Relaxed structures: Ga2Al2P3Sb

In Ga2Al2P3Sb, every P atom was replaced by N or As. Each began in the structure of Ga2Al2P3Sb, and the atoms and the lattice relaxed within its symmetry.

Ga2Al2P3Sb (R3m), relaxed in r2SCAN (VASP):
{"group": "R3m", "cell": {"a": 3.983, "c": 39.166}, "sites": [["Al", "3a", 0, 0, 0.5021], ["Al", "3a", 0, 0, 0.7564], ["Ga", "3a", 0, 0, 0.2482], ["Ga", "3a", 0, 0, 0.9941], ["P", "3a", 0, 0, 0.3086], ["P", "3a", 0, 0, 0.5625], ["P", "3a", 0, 0, 0.8167], ["Sb", "3a", 0, 0, 0.0614]]}

Ga2Al2P3Sb (R3m), relaxed in PBEsol (VASP):
{"group": "R3m", "cell": {"a": 3.974, "c": 39.116}, "sites": [["Al", "3a", 0, 0, 0.5023], ["Al", "3a", 0, 0, 0.7565], ["Ga", "3a", 0, 0, 0.2483], ["Ga", "3a", 0, 0, 0.9937], ["P", "3a", 0, 0, 0.3086], ["P", "3a", 0, 0, 0.5628], ["P", "3a", 0, 0, 0.8169], ["Sb", "3a", 0, 0, 0.0609]]}

Ga2Al2P3Sb (R3m), relaxed in MS2 (VASP):
{"group": "R3m", "cell": {"a": 3.973, "c": 39.12}, "sites": [["Al", "3a", 0, 0, 0.2435], ["Al", "3a", 0, 0, 0.4978], ["Ga", "3a", 0, 0, 0.0058], ["Ga", "3a", 0, 0, 0.7519], ["P", "3a", 0, 0, 0.1832], ["P", "3a", 0, 0, 0.4375], ["P", "3a", 0, 0, 0.6915], ["Sb", "3a", 0, 0, 0.9388]]}

Ga2Al2P3Sb (R3m), relaxed in MS-B86bl (VASP):
{"group": "R3m", "cell": {"a": 4.01, "c": 39.369}, "sites": [["Al", "3a", 0, 0, 0.5021], ["Al", "3a", 0, 0, 0.7563], ["Ga", "3a", 0, 0, 0.2482], ["Ga", "3a", 0, 0, 0.9942], ["P", "3a", 0, 0, 0.3086], ["P", "3a", 0, 0, 0.5625], ["P", "3a", 0, 0, 0.8167], ["Sb", "3a", 0, 0, 0.0613]]}

Ga2Al2N3Sb (R3m), unstable to distortion according to a learned potential, relaxed in PBEsol (VASP):
{"group": "R3m", "cell": {"a": 3.139, "c": 39.848}, "sites": [["Al", "3a", 0, 0, 0.216], ["Al", "3a", 0, 0, 0.4867], ["Ga", "3a", 0, 0, 0.0229], ["Ga", "3a", 0, 0, 0.7557], ["N", "3a", 0, 0, 0.168], ["N", "3a", 0, 0, 0.4392], ["N", "3a", 0, 0, 0.7068], ["Sb", "3a", 0, 0, 0.9547]]}

Ga2Al2N3Sb (R3m), unstable to distortion according to a learned potential, relaxed in MS-B86bl (VASP):
{"group": "R3m", "cell": {"a": 3.151, "c": 39.959}, "sites": [["Al", "3a", 0, 0, 0.2161], ["Al", "3a", 0, 0, 0.4869], ["Ga", "3a", 0, 0, 0.0229], ["Ga", "3a", 0, 0, 0.7559], ["N", "3a", 0, 0, 0.168], ["N", "3a", 0, 0, 0.4393], ["N", "3a", 0, 0, 0.7068], ["Sb", "3a", 0, 0, 0.9542]]}

Ga2Al2As3Sb (R3m), relaxed in r2SCAN (VASP):
{"group": "R3m", "cell": {"a": 4.102, "c": 40.212}, "sites": [["Al", "3a", 0, 0, 0.2458], ["Al", "3a", 0, 0, 0.4987], ["As", "3a", 0, 0, 0.1846], ["As", "3a", 0, 0, 0.4375], ["As", "3a", 0, 0, 0.6901], ["Ga", "3a", 0, 0, 0.0039], ["Ga", "3a", 0, 0, 0.7512], ["Sb", "3a", 0, 0, 0.9382]]}

Ga2Al2As3Sb (R3m), relaxed in PBEsol (VASP):
{"group": "R3m", "cell": {"a": 4.099, "c": 40.186}, "sites": [["Al", "3a", 0, 0, 0.5014], ["Al", "3a", 0, 0, 0.7542], ["As", "3a", 0, 0, 0.3099], ["As", "3a", 0, 0, 0.5627], ["As", "3a", 0, 0, 0.8155], ["Ga", "3a", 0, 0, 0.2488], ["Ga", "3a", 0, 0, 0.9959], ["Sb", "3a", 0, 0, 0.0616]]}

Ga2Al2As3Sb (R3m), relaxed in MS2 (VASP):
{"group": "R3m", "cell": {"a": 4.096, "c": 40.137}, "sites": [["Al", "3a", 0, 0, 0.2462], ["Al", "3a", 0, 0, 0.499], ["As", "3a", 0, 0, 0.1851], ["As", "3a", 0, 0, 0.4375], ["As", "3a", 0, 0, 0.6898], ["Ga", "3a", 0, 0, 0.0034], ["Ga", "3a", 0, 0, 0.7508], ["Sb", "3a", 0, 0, 0.9384]]}

Ga2Al2As3Sb (R3m), relaxed in MS-B86bl (VASP):
{"group": "R3m", "cell": {"a": 4.134, "c": 40.517}, "sites": [["Al", "3a", 0, 0, 0.2461], ["Al", "3a", 0, 0, 0.4988], ["As", "3a", 0, 0, 0.1849], ["As", "3a", 0, 0, 0.4375], ["As", "3a", 0, 0, 0.6899], ["Ga", "3a", 0, 0, 0.0038], ["Ga", "3a", 0, 0, 0.7507], ["Sb", "3a", 0, 0, 0.9383]]}

Ga2Al2As3Sb (R3m), held on the lattice of Ga2Al2P3Sb, relaxed in r2SCAN (VASP):
{"group": "R3m", "cell": {"a": 3.983, "c": 39.167}, "sites": [["Al", "3a", 0, 0, 0.2455], ["Al", "3a", 0, 0, 0.4986], ["As", "3a", 0, 0, 0.1844], ["As", "3a", 0, 0, 0.4374], ["As", "3a", 0, 0, 0.6901], ["Ga", "3a", 0, 0, 0.0042], ["Ga", "3a", 0, 0, 0.7512], ["Sb", "3a", 0, 0, 0.9387]]}

Ga2Al2As3Sb (R3m), held on the lattice of Ga2Al2P3Sb, relaxed in PBEsol (VASP):
{"group": "R3m", "cell": {"a": 3.975, "c": 39.114}, "sites": [["Al", "3a", 0, 0, 0.5015], ["Al", "3a", 0, 0, 0.7545], ["As", "3a", 0, 0, 0.3099], ["As", "3a", 0, 0, 0.5628], ["As", "3a", 0, 0, 0.8157], ["Ga", "3a", 0, 0, 0.2488], ["Ga", "3a", 0, 0, 0.9957], ["Sb", "3a", 0, 0, 0.0611]]}

Ga2Al2As3Sb (R3m), held on the lattice of Ga2Al2P3Sb, relaxed in MS-B86bl (VASP):
{"group": "R3m", "cell": {"a": 4.01, "c": 39.372}, "sites": [["Al", "3a", 0, 0, 0.2456], ["Al", "3a", 0, 0, 0.4986], ["As", "3a", 0, 0, 0.1844], ["As", "3a", 0, 0, 0.4373], ["As", "3a", 0, 0, 0.6901], ["Ga", "3a", 0, 0, 0.0041], ["Ga", "3a", 0, 0, 0.7512], ["Sb", "3a", 0, 0, 0.9387]]}
